Relaxed structures: Mg2GeSnN4

Biaxial strain was applied to Mg2GeSnN4 in the (001) plane. Positive strain is tensile. Indices refer to the conventional cell of the ordered crystal (Pc). The atoms and the rest of the lattice relaxed, so that the only stress is the imposed one.

Mg2GeSnN4 (Pc), -1% biaxial strain in the (001) plane, relaxed in PBE (Quantum ESPRESSO):
{"group": "Pc", "cell": {"a": 5.332, "b": 6.756, "c": 5.788, "beta": 90.03}, "sites": [["Ge", "2a", 0.4989, 0.117, 0.0796], ["Mg", "2a", 0.4932, 0.3671, 0.5825], ["Mg", "2a", 0.9922, 0.1202, 0.4128], ["N", "2a", 0.3875, 0.3545, 0.9406], ["N", "2a", 0.3881, 0.1032, 0.3955], ["N", "2a", 0.8503, 0.122, 0.0821], ["N", "2a", 0.8859, 0.3736, 0.5833], ["Sn", "2a", 0.996, 0.3681, 0.9237]]}

Mg2GeSnN4 (Pc), +1% biaxial strain in the (001) plane, relaxed in PBE (Quantum ESPRESSO):
{"group": "Pc", "cell": {"a": 5.439, "b": 6.892, "c": 5.703, "beta": 90.01}, "sites": [["Ge", "2a", 0.4997, 0.1176, 0.0791], ["Mg", "2a", 0.4961, 0.3678, 0.5808], ["Mg", "2a", 0.9932, 0.1197, 0.4144], ["N", "2a", 0.3845, 0.3532, 0.9434], ["N", "2a", 0.388, 0.1021, 0.3985], ["N", "2a", 0.8471, 0.1231, 0.0785], ["N", "2a", 0.8857, 0.3749, 0.5797], ["Sn", "2a", 0.9977, 0.3673, 0.9256]]}

Mg2GeSnN4 (Pc), +2% biaxial strain in the (001) plane, relaxed in PBE (Quantum ESPRESSO):
{"group": "Pc", "cell": {"a": 5.493, "b": 6.96, "c": 5.664, "beta": 90.01}, "sites": [["Ge", "2a", 0.4999, 0.1178, 0.4212], ["Mg", "2a", 0.4974, 0.3681, 0.9199], ["Mg", "2a", 0.9934, 0.1194, 0.0848], ["N", "2a", 0.3831, 0.3526, 0.5552], ["N", "2a", 0.3882, 0.1015, 0.1], ["N", "2a", 0.8456, 0.1237, 0.4233], ["N", "2a", 0.8859, 0.3756, 0.9221], ["Sn", "2a", 0.9985, 0.367, 0.5735]]}

Mg2GeSnN4 (Pc), +2% biaxial strain in the (001) plane, other dimensions held, relaxed in PBE (Quantum ESPRESSO):
{"group": "Pc", "cell": {"a": 5.493, "b": 6.96, "c": 5.745, "beta": 90.02}, "sites": [["Ge", "2a", 0.4998, 0.1177, 0.0784], ["Mg", "2a", 0.4969, 0.368, 0.5815], ["Mg", "2a", 0.9924, 0.1197, 0.4141], ["N", "2a", 0.3833, 0.3524, 0.944], ["N", "2a", 0.3889, 0.1014, 0.3978], ["N", "2a", 0.8462, 0.124, 0.0775], ["N", "2a", 0.8866, 0.3757, 0.5806], ["Sn", "2a", 0.998, 0.3674, 0.9261]]}
